Relaxed structures: HfNb2CN2

The amount of Zr in HfNb2CN2 was varied, by putting it in place of one Nb atom in cells of 24 and 12 atoms. In each cell the atoms and the lattice relaxed.

Zr substituting for Nb in HfNb2CN2 (P-3m1), 12.5% Zr, relaxed in PBEsol (Quantum ESPRESSO):
{"group": "P3m1", "cell": {"a": 6.315, "c": 7.724}, "sites": [["C", "1b", "1/3", "2/3", 0.4949], ["C", "3d", 0.3357, 0.1679, 0.5047], ["Hf", "1b", "1/3", "2/3", 0.0006], ["Hf", "3d", 0.3359, 0.1679, 0.9978], ["N", "1a", 0, 0, 0.8354], ["N", "1c", "2/3", "1/3", 0.1632], ["N", "3d", 0.0004, 0.5002, 0.8361], ["N", "3d", 0.1675, 0.3351, 0.1619], ["Nb", "1c", "2/3", "1/3", 0.6614], ["Nb", "3d", 0.1697, 0.3394, 0.6591], ["Nb", "3d", 0.5034, 0.0067, 0.3432], ["Zr", "1a", 0, 0, 0.3361]]}

Zr substituting for Nb in HfNb2CN2 (P-3m1), 25% Zr, relaxed in PBEsol (Quantum ESPRESSO):
12
Lattice="1.5852 -2.7456 0 1.5852 2.7456 0 0 0 15.488" pbc="T T T"
N 1.585 -0.915 1.192
Zr 1.585 0.915 2.634
C 0 0 3.96
Nb 1.585 -0.915 5.179
N 1.585 0.915 6.532
Hf 0 0 7.764
N 1.585 -0.915 9.028
Nb 1.585 0.915 10.4
C 0 0 11.599
Nb 1.585 -0.915 12.798
N 1.585 0.915 14.164
Hf 0 0 15.422
